Relaxed structures: Pb3CdSnTe5

In Pb3CdSnTe5, one Pb atom in 9 (site 2 of 3) was replaced by Ag, In or Bi. All runs used one cell of 30 atoms, in which the atoms and the lattice relaxed.

Pb3CdSnTe5 (Cm), relaxed in PBEsol:
{"group": "Cm", "cell": {"a": 7.758, "b": 4.475, "c": 18.393, "beta": 98.18}, "sites": [["Cd", "2a", 0.2003, 0, 0.6011], ["Pb", "2a", 0.0983, 0.5, 0.7944], ["Pb", "2a", 0.3025, 0.5, 0.4077], ["Pb", "2a", 0.4003, 0, 0.2], ["Sn", "2a", 0.4985, 0.5, 0.9967], ["Te", "2a", 0.0055, 0.5, 0.5133], ["Te", "2a", 0.1017, 0, 0.304], ["Te", "2a", 0.1985, 0.5, 0.0949], ["Te", "2a", 0.2994, 0, 0.8989], ["Te", "2a", 0.395, 0.5, 0.6891]]}

Pb3CdSnTe5 (Cm), relaxed in r2SCAN:
{"group": "Cm", "cell": {"a": 7.863, "b": 4.532, "c": 18.683, "beta": 98.18}, "sites": [["Cd", "2a", 0.2004, 0, 0.6011], ["Pb", "2a", 0.0986, 0.5, 0.7948], ["Pb", "2a", 0.3023, 0.5, 0.4073], ["Pb", "2a", 0.4002, 0, 0.1999], ["Sn", "2a", 0.4987, 0.5, 0.9969], ["Te", "2a", 0.0061, 0.5, 0.5125], ["Te", "2a", 0.1019, 0, 0.3036], ["Te", "2a", 0.1984, 0.5, 0.095], ["Te", "2a", 0.299, 0, 0.8992], ["Te", "2a", 0.3943, 0.5, 0.6898]]}

Ag substituting for Pb (site 2 of 3) in Pb3CdSnTe5 (Cm), 1 in 9, relaxed in PBEsol:
30
Lattice="-6.6935 -3.8645 0.0293 6.6517 -3.792 -0.0147 2.1709 1.2534 18.087" pbc="T T T"
Te 4.435 -2.53 1.739
Te 2.188 -6.367 1.753
Te -0.016 -2.553 1.785
Pb -0.047 -5.19 3.745
Pb 4.337 -5.054 3.73
Pb 2.269 -1.234 3.713
Te -2.135 -3.777 5.635
Te 2.066 -3.757 5.605
Te -0.018 -0.149 5.605
Pb -4.488 -2.592 7.395
Ag -0.059 -2.578 7.407
Pb 4.408 -2.542 7.365
Te -0.066 -5.013 9.19
Te -2.171 -1.367 9.19
Te 2.045 -1.363 9.173
Cd -2.373 -3.914 10.764
Cd 2.247 -3.884 10.769
Cd 6.615 -3.72 10.754
Te -4.483 -2.593 12.446
Te -0.05 -2.573 12.411
Te 4.41 -2.538 12.417
Pb -0.08 -5.09 14.348
Pb -2.245 -1.341 14.348
Pb 2.143 -1.307 14.335
Te -2.294 -3.868 16.281
Te 2.16 -3.836 16.275
Te -0.038 -0.027 16.275
Sn -0.06 -2.579 18.079
Sn 4.356 -2.542 18.069
Sn 2.179 1.227 18.069

Ag substituting for Pb (site 2 of 3) in Pb3CdSnTe5 (Cm), 1 in 9, relaxed in r2SCAN:
30
Lattice="-6.7737 -3.9108 0.0211 6.7351 -3.8439 -0.0105 2.2149 1.2788 18.4324" pbc="T T T"
Te -4.513 -2.605 1.795
Te -0.007 -2.582 1.771
Te 4.493 -2.561 1.774
Pb -0.043 -5.237 3.805
Pb 4.41 -5.129 3.795
Pb 2.288 -1.257 3.78
Te -2.19 -3.842 5.702
Te 2.139 -3.831 5.668
Te -0.016 -0.098 5.668
Pb 2.195 -6.461 7.514
Ag -0.048 -2.605 7.536
Pb 4.469 -2.579 7.504
Te -0.064 -5.114 9.383
Te -2.229 -1.365 9.383
Te 2.106 -1.361 9.366
Cd -2.389 -3.957 10.955
Cd 2.271 -3.928 10.963
Cd 6.701 -3.78 10.952
Te -4.515 -2.608 12.709
Te -0.028 -2.594 12.692
Te 4.489 -2.561 12.688
Pb -0.066 -5.154 14.62
Pb -2.265 -1.346 14.62
Pb 2.189 -1.314 14.611
Te -2.297 -3.903 16.607
Te 2.206 -3.861 16.599
Te -0.008 -0.025 16.599
Sn -0.043 -2.602 18.416
Sn 4.429 -2.575 18.413
Sn 2.217 1.257 18.413

In substituting for Pb (site 2 of 3) in Pb3CdSnTe5 (Cm), 1 in 9, relaxed in PBEsol:
30
Lattice="-6.6932 -3.8643 0.0028 6.6885 -3.8561 -0.0014 2.2253 1.2848 18.1966" pbc="T T T"
Te -4.461 -2.578 1.733
Te 4.458 -2.569 1.73
Te -0.01 -2.578 1.776
Pb 0.004 -5.184 3.671
Pb 4.429 -5.12 3.67
Pb 2.261 -1.267 3.675
Te -2.18 -3.831 5.584
Te 2.154 -3.815 5.589
Te 0.001 -0.086 5.589
Pb 2.222 -6.431 7.408
Pb 4.458 -2.575 7.407
In -0.005 -2.575 7.477
Te -0.018 -5.095 9.289
Te -2.193 -1.327 9.289
Te 2.191 -1.308 9.31
Cd -2.263 -3.879 10.912
Cd 2.247 -3.868 10.899
Cd 6.69 -3.835 10.897
Te 2.223 -6.432 12.505
Te 0.003 -2.571 12.52
Te 4.458 -2.574 12.504
Pb -0.008 -5.138 14.436
Pb -2.226 -1.297 14.436
Pb 2.216 -1.293 14.45
Te -2.234 -3.862 16.358
Te 2.221 -3.871 16.355
Te 6.674 -3.856 16.353
Sn 4.447 -2.564 18.143
Sn 2.231 1.274 18.143
Sn 0.004 -2.57 18.154

In substituting for Pb (site 2 of 3) in Pb3CdSnTe5 (Cm), 1 in 9, relaxed in r2SCAN:
30
Lattice="-6.787 -3.9185 -0.0039 6.777 -3.9012 0.0019 2.2702 1.3107 18.4661" pbc="T T T"
Te -4.523 -2.615 1.755
Te -0.012 -2.611 1.797
Te 4.517 -2.598 1.758
Pb 0.004 -5.235 3.72
Pb 4.501 -5.187 3.722
Pb 2.288 -1.284 3.736
Te -2.218 -3.885 5.65
Te 2.18 -3.866 5.665
Te -0.002 -0.086 5.665
Pb 2.255 -6.506 7.511
Pb 4.525 -2.602 7.513
In -0.001 -2.605 7.584
Te -0.025 -5.158 9.402
Te -2.224 -1.35 9.402
Te 2.211 -1.328 9.431
Cd -2.287 -3.925 11.07
Cd 2.279 -3.906 11.066
Cd 6.79 -3.882 11.068
Te 2.269 -6.499 12.693
Te 0.018 -2.594 12.722
Te 4.538 -2.593 12.695
Pb 0 -5.198 14.658
Pb -2.246 -1.308 14.658
Pb 2.256 -1.302 14.668
Te -2.253 -3.905 16.597
Te 2.265 -3.907 16.597
Te 6.781 -3.893 16.599
Sn -4.51 -2.609 18.411
Sn 0.011 -2.598 18.432
Sn 4.528 -2.59 18.415

In substituting for Pb (site 2 of 3) in Pb3CdSnTe5 (Cm), 1 in 9, relaxed in HSE06:
30
Lattice="-6.7546 -3.8998 0.0145 6.7648 -3.9174 -0.0073 2.222 1.2828 18.3899" pbc="T T T"
Te 2.256 -6.516 1.746
Te 4.508 -2.617 1.739
Te 0.006 -2.604 1.792
Pb 0.004 -5.233 3.723
Pb 4.493 -5.209 3.716
Pb 2.267 -1.299 3.706
Te -2.166 -3.858 5.648
Te 2.187 -3.868 5.631
Te 0.002 -0.083 5.631
Pb -4.51 -2.608 7.488
Pb 4.499 -2.613 7.474
In -0.007 -2.612 7.58
Te 0.016 -5.162 9.378
Te -2.204 -1.317 9.378
Te 2.212 -1.331 9.356
Cd -2.285 -3.927 11.041
Cd 2.253 -3.941 11.039
Cd 6.737 -3.907 11.032
Te -4.543 -2.631 12.645
Te 4.463 -2.631 12.63
Te -0.037 -2.629 12.664
Pb -0.019 -5.214 14.621
Pb -2.267 -1.321 14.621
Pb 2.216 -1.328 14.62
Te -2.271 -3.919 16.532
Te 2.218 -3.932 16.526
Te -0.038 -0.025 16.526
Sn -0.028 -2.624 18.349
Sn -4.533 -2.619 18.374
Sn 4.479 -2.628 18.359

Bi substituting for Pb (site 2 of 3) in Pb3CdSnTe5 (Cm), 1 in 9, relaxed in PBEsol:
30
Lattice="-6.6364 -3.8316 -0.0026 6.6907 -3.9254 0.0013 2.2175 1.2803 18.3512" pbc="T T T"
Te 2.263 -6.479 1.737
Te 0.015 -2.588 1.749
Te 4.46 -2.62 1.738
Pb 0.044 -5.177 3.658
Pb 4.478 -5.193 3.659
Pb 2.24 -1.303 3.67
Te 2.256 -3.853 5.597
Te -2.129 -3.825 5.559
Te 0.04 -0.014 5.597
Pb -4.413 -2.552 7.484
Bi 0.016 -2.587 7.513
Pb 4.468 -2.608 7.486
Te 0.119 -5.065 9.349
Te -2.078 -1.258 9.349
Te 2.272 -1.284 9.386
Cd -2.212 -3.873 11.076
Cd 2.209 -3.872 11.089
Cd 0 -0.045 11.089
Te 2.196 -6.496 12.626
Te 4.412 -2.67 12.628
Te -0.058 -2.63 12.663
Pb 0.026 -5.176 14.581
Pb -2.222 -1.284 14.581
Pb 2.24 -1.303 14.571
Te -2.217 -3.876 16.509
Te 2.221 -3.907 16.491
Te -0.024 -0.017 16.491
Sn 2.273 -6.47 18.279
Sn 0.029 -2.579 18.291
Sn 4.472 -2.617 18.28

Bi substituting for Pb (site 2 of 3) in Pb3CdSnTe5 (Cm), 1 in 9, relaxed in HSE06:
30
Lattice="-6.7578 -3.9016 0.0586 6.7848 -3.9483 -0.0293 2.131 1.2303 18.5119" pbc="T T T"
Te 4.524 -2.637 1.724
Te 2.275 -6.546 1.753
Te 0.007 -2.618 1.76
Pb 0.006 -5.237 3.724
Pb -2.262 -1.309 3.724
Pb 2.266 -1.314 3.702
Te -2.201 -3.893 5.628
Te 2.276 -3.903 5.616
Te 0.029 -0.011 5.616
Pb 2.25 -6.565 7.546
Pb 4.494 -2.65 7.517
Bi -0.016 -2.631 7.617
Te 0.087 -5.084 9.401
Te -2.089 -1.316 9.401
Te 2.251 -1.322 9.405
Cd -2.374 -3.993 11.226
Cd 2.072 -3.93 11.274
Cd -0.097 -0.174 11.274
Te 2.081 -6.634 12.731
Te 4.351 -2.762 12.702
Te -0.197 -2.736 12.832
Pb 2.146 -1.383 14.737
Pb -0.107 -5.327 14.791
Pb 4.388 -5.31 14.762
Te 2.118 -4.008 16.642
Te -0.142 -0.094 16.642
Te -2.388 -4.001 16.688
Sn -4.624 -2.676 18.526
Sn -0.12 -2.691 18.513
Sn 4.398 -2.698 18.468
